Relaxed structures: MnPt3

In MnPt3, one Mn atom in 8 was replaced by Nb or Ta. All runs used one cell of 32 atoms, in which the atoms and the lattice relaxed.

Nb substituting for Mn in MnPt3 (Pm-3m), 1 in 8, spin-polarized, relaxed in PBEsol:
{"group": "Pm-3m", "cell": {"a": 7.766}, "sites": [["Mn", "1b", 0.5, 0.5, 0.5], ["Mn", "3c", 0, 0.5, 0.5], ["Mn", "3d", 0, 0, 0.5], ["Nb", "1a", 0, 0, 0], ["Pt", "12i", 0, 0.25, 0.25], ["Pt", "12j", 0.2503, 0.2503, 0.5]]}

Nb substituting for Mn in MnPt3 (Pm-3m), 1 in 8, spin-polarized, relaxed in r2SCAN:
{"group": "Pm-3m", "cell": {"a": 7.834}, "sites": [["Mn", "1b", 0.5, 0.5, 0.5], ["Mn", "3c", 0, 0.5, 0.5], ["Mn", "3d", 0, 0, 0.5], ["Nb", "1a", 0, 0, 0], ["Pt", "12i", 0, 0.2495, 0.2495], ["Pt", "12j", 0.2502, 0.2502, 0.5]]}

Nb substituting for Mn in MnPt3 (Pm-3m), 1 in 8, spin-polarized, relaxed in HSE06 (doubtful):
{"group": "Pm-3m", "cell": {"a": 7.85}, "sites": [["Mn", "1b", 0.5, 0.5, 0.5], ["Mn", "3c", 0, 0.5, 0.5], ["Mn", "3d", 0, 0, 0.5], ["Nb", "1a", 0, 0, 0], ["Pt", "12i", 0, 0.2488, 0.2488], ["Pt", "12j", 0.2501, 0.2501, 0.5]]}

Ta substituting for Mn in MnPt3 (Pm-3m), 1 in 8, spin-polarized, relaxed in PBEsol:
{"group": "Pm-3m", "cell": {"a": 7.767}, "sites": [["Mn", "1b", 0.5, 0.5, 0.5], ["Mn", "3c", 0, 0.5, 0.5], ["Mn", "3d", 0, 0, 0.5], ["Pt", "12i", 0, 0.25, 0.25], ["Pt", "12j", 0.2503, 0.2503, 0.5], ["Ta", "1a", 0, 0, 0]]}

Ta substituting for Mn in MnPt3 (Pm-3m), 1 in 8, spin-polarized, relaxed in r2SCAN:
{"group": "Pm-3m", "cell": {"a": 7.833}, "sites": [["Mn", "1b", 0.5, 0.5, 0.5], ["Mn", "3c", 0, 0.5, 0.5], ["Mn", "3d", 0, 0, 0.5], ["Pt", "12i", 0, 0.2493, 0.2493], ["Pt", "12j", 0.2502, 0.2502, 0.5], ["Ta", "1a", 0, 0, 0]]}

Ta substituting for Mn in MnPt3 (Pm-3m), 1 in 8, spin-polarized, relaxed in HSE06 (doubtful):
{"group": "Pm-3m", "cell": {"a": 7.85}, "sites": [["Mn", "1b", 0.5, 0.5, 0.5], ["Mn", "3c", 0, 0.5, 0.5], ["Mn", "3d", 0, 0, 0.5], ["Pt", "12i", 0, 0.2487, 0.2487], ["Pt", "12j", 0.2501, 0.2501, 0.5], ["Ta", "1a", 0, 0, 0]]}
